Relaxed structures: Al4AsSb3

One point defect at a time was put into Al4AsSb3: Al vacancy (site 2 of 2); Sb vacancy (site 2 of 3); As interstitial. The perfect cell has 32 atoms. Its lattice was held, and the atoms relaxed.

A neutral Al vacancy (site 2 of 2) in Al4AsSb3 (I-42m), 32-atom cell, relaxed in r2SCAN:
31
Lattice="6.0528 -6.0528 0 6.0528 6.0528 0 -3.0264 -3.0264 12.0903" pbc="T T T"
Sb 6.024 -3.077 0.028
Sb 2.976 -0.028 0.028
Sb 9.063 -0.017 0.007
Sb 6.036 3.01 0.007
Al 7.612 -1.615 1.602
Al 4.437 1.56 1.602
Al 4.475 -4.563 1.652
Al 1.49 -1.577 1.652
As 3.032 -3.021 2.986
As 2.999 2.999 2.999
Sb 6.05 -0.003 3.051
Sb -0.067 -0.067 3.269
Al 4.451 -1.602 4.482
Al 1.63 1.63 4.5
Al 7.668 1.615 4.45
Sb 3.163 -6.062 5.902
Sb -0.01 -2.889 5.902
Sb 6.069 -3.001 6.06
Sb 3.052 0.016 6.06
Al 7.553 -1.369 7.538
Al 4.684 1.501 7.538
Al 4.638 -4.635 7.599
Al 1.418 -1.415 7.599
Sb 3.012 -3.041 9.049
As 6.075 0.023 9.043
Sb 3.037 3.037 8.998
As 0.004 0.004 9.108
Al 1.435 -4.618 10.539
Al -1.468 -1.468 10.522
Al 4.606 -1.447 10.5
Al 1.474 1.474 10.515

A neutral Al vacancy (site 2 of 2) in Al4AsSb3 (I-42m), 32-atom cell, relaxed in PBEsol:
31
Lattice="6.0372 -6.0372 0 6.0372 6.0372 0 -3.0186 -3.0186 12.0516" pbc="T T T"
Sb 6.013 -3.077 0.065
Sb 2.961 -0.024 0.065
Al 7.613 -1.612 1.625
Al 4.425 1.576 1.625
Al 4.453 -4.573 1.67
Al 1.464 -1.584 1.67
As 3.011 -3.026 2.998
Sb 6.045 0.008 3.06
As 3.072 3.072 3.068
Sb -0.135 -0.135 3.33
Al 1.618 1.618 4.434
Al 4.439 -1.598 4.47
Al 7.646 1.609 4.503
Sb 3.254 -6.139 5.796
Sb -0.102 -2.783 5.796
Sb 6.062 -3.004 6.032
Sb 3.033 0.025 6.032
Al 7.562 -1.359 7.484
Al 4.678 1.525 7.484
Al 4.619 -4.65 7.55
Al 1.388 -1.419 7.55
Sb 2.989 -3.048 8.989
As 6.081 0.044 8.983
Sb 3.035 3.035 8.965
As 0.004 0.004 9.081
Al 4.597 -1.44 10.42
Al 1.434 -4.603 10.532
Al -1.462 -1.462 10.503
Al 1.472 1.472 10.484
Sb 6.006 -3.029 12.049
Sb 3.008 -0.031 12.049

A neutral Sb vacancy (site 2 of 3) in Al4AsSb3 (I-42m), 32-atom cell, relaxed in r2SCAN:
31
Lattice="6.0528 -6.0528 0 6.0528 6.0528 0 -3.0264 -3.0264 12.0903" pbc="T T T"
Sb 6.019 -3.086 0.023
Sb 6.061 3.097 0.023
Sb 8.855 -0.099 0.158
Sb 3.225 0.11 0.158
Al 4.422 -4.57 1.554
Al 1.604 -1.472 1.554
Al 7.303 -1.617 1.867
Al 4.777 1.628 1.867
As 3.013 -3.021 2.921
Sb 6.04 -6.047 3.098
As 9.066 -3.021 3.052
Al 4.726 -1.66 4.185
Al 7.354 1.671 4.185
Al 10.408 -1.54 4.523
Al 1.672 1.551 4.523
Sb 3.223 -0.099 5.908
Sb 8.857 0.109 5.908
Sb 6.107 -3.042 6.042
Sb 5.973 3.053 6.042
Al 4.534 -4.617 7.522
Al 1.492 -1.425 7.522
Al 7.47 -1.388 7.642
Al 4.609 1.399 7.642
As 6.04 -6.047 9.004
Sb 3.013 -3.021 9.035
Sb 9.066 -3.021 9.117
As 6.04 0.005 9.162
Al 1.465 -4.574 10.572
Al 7.382 -4.588 10.573
Al -1.356 -1.454 10.573
Al 4.562 -1.468 10.572

A neutral Sb vacancy (site 2 of 3) in Al4AsSb3 (I-42m), 32-atom cell, relaxed in PBEsol:
31
Lattice="6.0372 -6.0372 0 6.0372 6.0372 0 -3.0186 -3.0186 12.0516" pbc="T T T"
Sb 6.001 -3.112 0.019
Sb 6.047 3.122 0.019
Sb 8.752 -0.144 0.205
Sb 3.297 0.155 0.205
Al 4.386 -4.59 1.541
Al 1.626 -1.437 1.541
Al 7.163 -1.638 1.96
Al 4.885 1.649 1.96
As 3.006 -3.013 2.905
As 9.043 -3.013 3.024
Sb 6.024 -6.032 3.101
Al 4.827 -1.676 4.078
Al 7.221 1.687 4.078
Al 10.343 -1.52 4.515
Al 1.705 1.53 4.515
Sb 3.288 -0.14 5.843
Sb 8.761 0.151 5.843
Sb 6.116 -3.049 6.026
Sb 5.932 3.059 6.026
Al 4.493 -4.608 7.465
Al 1.518 -1.419 7.465
Al 7.457 -1.374 7.623
Al 4.591 1.384 7.623
As 6.024 -6.032 8.936
Sb 3.006 -3.013 9.005
Sb 9.043 -3.013 9.111
As 6.024 0.005 9.15
Al 1.465 -4.56 10.557
Al 7.319 -4.568 10.55
Al -1.307 -1.458 10.55
Al 4.546 -1.467 10.557

A neutral As interstitial in Al4AsSb3 (I-42m), 32-atom cell, relaxed in r2SCAN:
33
Lattice="6.0528 -6.0528 0 6.0528 6.0528 0 -3.0264 -3.0264 12.0903" pbc="T T T"
Sb 3.169 -0.019 0.035
Sb 6.129 3.07 0.02
Sb 9.138 0.054 0.089
As 5.726 -2.18 1.325
Al 1.61 -1.518 1.595
Al 4.653 1.571 1.62
Al 4.529 -4.353 1.711
Al 7.891 -1.447 1.916
As 2.972 -2.971 3.093
Sb 0.063 0.063 3.058
As 3.254 3.02 3.108
Sb 6.195 0.178 3.282
Al 4.524 -1.579 4.439
Al 1.664 1.662 4.454
Al 4.58 4.517 4.559
Al 7.713 1.78 4.703
Sb 3.016 -0.032 5.946
Sb 6.107 -3.001 6.03
Sb 3.096 -6.007 6.103
Sb 0.023 -2.924 6.226
Al 4.567 1.369 7.489
Al 4.731 -4.611 7.638
Al 7.503 -1.395 7.608
Al 1.537 -1.347 7.685
Sb 3.083 2.988 8.945
As 5.927 -0.021 8.97
Sb 3.098 -3.034 9.055
As 0.144 0.09 9.135
Al 1.334 -4.6 10.308
Al -1.196 -1.598 10.348
Al 4.619 -1.464 10.556
Al 1.551 1.548 10.586
Sb 2.688 -6.603 11.293

A neutral As interstitial in Al4AsSb3 (I-42m), 32-atom cell, relaxed in PBEsol:
33
Lattice="6.0372 -6.0372 0 6.0372 6.0372 0 -3.0186 -3.0186 12.0516" pbc="T T T"
Sb 3.172 -0.007 0.047
Sb 6.117 3.07 0.016
Sb 9.11 0.057 0.098
As 5.63 -2.12 1.24
Al 1.603 -1.501 1.587
Al 4.663 1.561 1.621
Al 4.512 -4.344 1.72
Al 7.832 -1.478 1.881
Sb 6.102 -5.966 3.06
As 2.962 -2.955 3.077
As 3.241 3.002 3.084
Sb 6.208 0.175 3.275
Al 4.538 -1.584 4.398
Al 1.666 1.662 4.454
Al 4.552 4.511 4.536
Al 7.693 1.799 4.71
Sb 3.002 -0.069 5.909
Sb 6.103 -2.98 6.022
Sb 3.086 -5.984 6.085
Sb 0.002 -2.903 6.22
Al 4.55 1.336 7.441
Al 4.729 -4.599 7.611
Al 7.488 -1.372 7.606
Al 1.531 -1.348 7.684
Sb 3.093 2.977 8.892
Sb 3.102 -3.034 9.037
As 5.921 0.006 8.96
As 0.153 0.112 9.123
Al 1.364 -4.591 10.325
Al -1.174 -1.599 10.309
Al 4.62 -1.451 10.521
Al 7.601 -4.463 10.557
Sb 2.614 -6.713 11.233
